La2AlInGeSi (Imm2)

This crystal was modelled from La2Al2GeSi (Imm2; itself made from LaAlSi by substitution) by making a 1 + 1 superlattice of Al and In (001) planes ({001} on the underlying tetragonal axes).

How was it computed?
Structure relaxed by PBEsol in the program Quantum ESPRESSO. Relaxed separately: the machine-learned potential PET-OMat-S.

Computing times, on virtual CPUs of a shared server
Method | k-points | One run
PBEsol (Quantum ESPRESSO) | 9×9×9 | 3.3 min on 8 CPUs
PET-OMat-S | n/a | under 1 s on 1 CPU
One run is the wall time to compute the 6-atom cell from scratch, at fixed geometry with those k-points, plus any analysis of its bands, orbitals and charges, which differs between methods.

The density of states is a broadened average over interpolated bands, and can be 20% or more from the value at the Fermi level itself.

Where are the atoms?
The crystal is orthorhombic (Imm2). Its primitive cell in extended XYZ format, in Å:
6
Lattice="4.3018 0 0 0 4.3992 0 -2.1509 2.1996 7.5182" pbc="T T T"
In 0 4.399 0.658
Al 2.151 4.399 4.353
Si 0 4.399 3.215
Ge 2.151 4.399 6.792
La 0 2.2 5.568
La 2.151 2.2 1.97

What is known of its stability?
At 0 K, PET-OMat-S finds it unstable, with imaginary vibration at the zone centre (down to 39i cm⁻¹).

What does the calculation predict?
Property | PBEsol | PET-OMat-S
Formation energy (eV/atom) | −0.656 | −0.614
Volume per atom (Å³) | 23.71 | 24.72
Density of states within 0.4 eV of E_F (states/eV per atom) | 0.33 | n/a

It has no band gap in PBEsol.